Relaxed structures: Cs

The outermost plane of Cs on both faces of a (110) film of Cs was replaced by Rb, Cd or Ba. The film has 3 atoms in its cell. They relaxed, at the in-plane lattice that an earlier step gave it.

A (110) film of Cs, about 8 Å thick, relaxed in PBEsol (VASP):
3
Lattice="5.371 0 0 0 7.5958 0 0 0 18.3709" pbc="T T F"
Cs 2.686 3.798 6.504
Cs 0 0 9.185
Cs 2.686 3.798 11.867

A (110) film of Cs, about 8 Å thick, with Rb for the outermost Cs, relaxed in PBEsol (VASP):
3
Lattice="5.371 0 0 0 7.5958 0 0 0 18.3628" pbc="T T F"
Rb 2.686 3.798 6.808
Cs 0 0 9.181
Rb 2.686 3.798 11.555

A (110) film of Cs, about 8 Å thick, with Cd for the outermost Cs, relaxed in PBEsol (VASP):
3
Lattice="5.371 0 0 0 7.5958 0 0 0 18.3628" pbc="T T F"
Cd 2.686 3.798 7.69
Cs 0 0 9.181
Cd 2.686 3.798 10.673

A (110) film of Cs, about 8 Å thick, with Ba for the outermost Cs, relaxed in PBEsol (VASP):
3
Lattice="5.371 0 0 0 7.5958 0 0 0 18.3628" pbc="T T F"
Ba 2.686 3.798 7.058
Cs 0 0 9.181
Ba 2.686 3.798 11.305
